Magnetic moments of Rb3NiGe2O7 (C2/c)

The starting structure is that of Cs3AlGe2O7 (C2/c), with Al replaced by Ni, and Cs replaced by Rb.

Method
VASP relaxed the atoms and the lattice in PBE+U, with PBE PAW potentials (O, Ni_pv, Ge_d, Rb_sv), a 520 eV cutoff, Gaussian smearing of 0.05 eV, U = 6.2 eV on Ni d and 3×3×4 k-points along the computed cell's own vectors. r2SCAN was run once at that geometry, with no U, from the same starting spins. The spins are collinear and spin–orbit coupling is left out, so no moment has an orbital part. An atom's moment is the part within a sphere round it, so the atoms' moments needn't add up to the cell's. In a test, such moments on V to Ni lay typically 0.2 to 0.4 μB from measured ordered moments. In a test, a search of spin orders like the one below ended with antiparallel spins for three in four known antiferromagnets, and with parallel ones for seven in eight ferromagnets.

Computing times, on virtual CPUs of a shared server
Method | k-points | Work | Runs | Total CPU time
PBE+U (VASP) | 3×3×4 | 1 cell of 26 atoms, relaxed | 6 | 9.3 h
r2SCAN (VASP) | 3×3×4 | 1 cell of 26 atoms, fixed geometry | 1 | 2.6 h
A total includes any relaxation, mostly from another method's geometry, and further runs for band edges, spin states, other properties or references, whose cells and meshes can differ.

The PBE+U formation energy is against the pure elements, each relaxed by the same method but with no U on Ni. It includes the fitted corrections of Wang et al. (2021) that the Materials Project uses: −0.687 eV for each O and −2.541 eV for each Ni. In a test on known compounds, such values lay typically 0.05 eV per atom from measured enthalpies, and over 0.18 in one case of ten. It doesn't show whether the crystal is stable against other compounds.

Structure
The crystal is monoclinic, C2/c (No. 15), with a = 9.457 Å, b = 17.000 Å, c = 7.694 Å, β = 127.0°. These and the sites are of the conventional cell, and the computed one has 26 atoms.

Element | Site | Position | Spin moment in PBE+U (μB) | Spin moment in r2SCAN (μB)
O | 8f | 0.1747, 0.4970, 0.2694 | 0.16 | 0.18
O | 8f | 0.1142, 0.3697, 0.4852 | 0.17 | 0.20
O | 8f | 0.1246, 0.1397, 0.0432 | 0.04 | 0.04
O | 4e | 0, 0.6474, 1/4 | 0.00 | 0.00
Ni | 4e | 0, 0.4389, 1/4 | 2.09 | 1.95
Ge | 8f | 0.3277, 0.1021, 0.2537 | 0.01 | 0.01
Rb | 8f | 0.2803, 0.3046, 0.2582 | 0.00 | 0.00
Rb | 4e | 0, 0.0058, 1/4 | 0.00 | 0.00

Results
Net spin moment of the 26-atom cell: PBE+U gives 6.00 μB, r2SCAN gives 5.99 μB
Formation energy: PBE+U gives −1.882 eV/atom
Volume: PBE+U gives 18.99 Å³ per atom

In PBE+U the state given has parallel spins, and a gap at the computed k-points. Its spins started with sizes of 3 μB on Ni. The crystal was first relaxed from a start with parallel spins, and one other pattern of signs was then tried at that geometry. The first state is the one given. The other had antiparallel spins that cancel, and lay within 1 meV per atom of Ni of it, above or below. So small a difference leaves the true order open. The relaxation kept the symmetry of the atoms and their starting spins. Any distortions of under 0.02 Å were then averaged out.